Relaxed structures: Nb4VC2N3

In Nb4VC2N3, every V atom was replaced by Cr, Zr or Ta. Each began in the structure of Nb4VC2N3, and the atoms and the lattice relaxed within its symmetry.

Nb4ZrC2N3 (P-6m2), held on the lattice of Nb4VC2N3, relaxed in PBEsol (VASP):
{"group": "P-6m2", "cell": {"a": 2.937, "c": 14.004}, "sites": [["C", "2h", "1/3", "2/3", 0.3906], ["N", "1c", "1/3", "2/3", 0], ["N", "2h", "1/3", "2/3", 0.1943], ["Nb", "2i", "2/3", "1/3", 0.0989], ["Nb", "2i", "2/3", "1/3", 0.2975], ["Zr", "1f", "2/3", "1/3", 0.5]]}
